Relaxed structures: HfTi3O8

A uniaxial stress strained HfTi3O8 along [100]. Positive strain is tensile. Indices refer to the conventional cell of the ordered crystal (C222). On the tetragonal axes of the simpler crystal in which Ti and Hf aren't told apart, [100] is of the type <110>. The atoms and the rest of the lattice relaxed, so that the only stress is the imposed one.

HfTi3O8 (C222), +0.75% uniaxial strain along [100], relaxed in PBEsol (VASP):
{"group": "C222", "cell": {"a": 5.438, "b": 9.811, "c": 5.385}, "sites": [["Hf", "2a", 0, 0, 0], ["O", "4g", 0, 0.2126, 0], ["O", "4h", 0, 0.2915, 0.5], ["O", "8l", 0.2432, 0.4518, 0.7414], ["Ti", "2c", 0, 0.5, 0.5], ["Ti", "4k", 0.25, 0.25, 0.7452]]}

HfTi3O8 (C222), +1.5% uniaxial strain along [100], relaxed in PBEsol (VASP):
{"group": "C222", "cell": {"a": 5.478, "b": 9.782, "c": 5.367}, "sites": [["Hf", "2a", 0, 0, 0], ["O", "4g", 0, 0.2131, 0], ["O", "4h", 0, 0.2912, 0.5], ["O", "8l", 0.2432, 0.4521, 0.7415], ["Ti", "2c", 0, 0.5, 0.5], ["Ti", "4k", 0.25, 0.25, 0.7452]]}

HfTi3O8 (C222), +2.25% uniaxial strain along [100], relaxed in PBEsol (VASP):
{"group": "C222", "cell": {"a": 5.519, "b": 9.755, "c": 5.349}, "sites": [["Hf", "2a", 0, 0, 0], ["O", "4g", 0, 0.2135, 0], ["O", "4h", 0, 0.291, 0.5], ["O", "8l", 0.2431, 0.4525, 0.7417], ["Ti", "2c", 0, 0.5, 0.5], ["Ti", "4k", 0.25, 0.25, 0.7451]]}

HfTi3O8 (C222), +2.25% uniaxial strain along [100], other dimensions held, relaxed in PBEsol (VASP):
{"group": "C222", "cell": {"a": 5.519, "b": 9.84, "c": 5.403}, "sites": [["Hf", "2a", 0, 0, 0], ["O", "4g", 0, 0.2123, 0], ["O", "4h", 0, 0.2919, 0.5], ["O", "8l", 0.2433, 0.4516, 0.7416], ["Ti", "2c", 0, 0.5, 0.5], ["Ti", "4k", 0.25, 0.25, 0.7451]]}
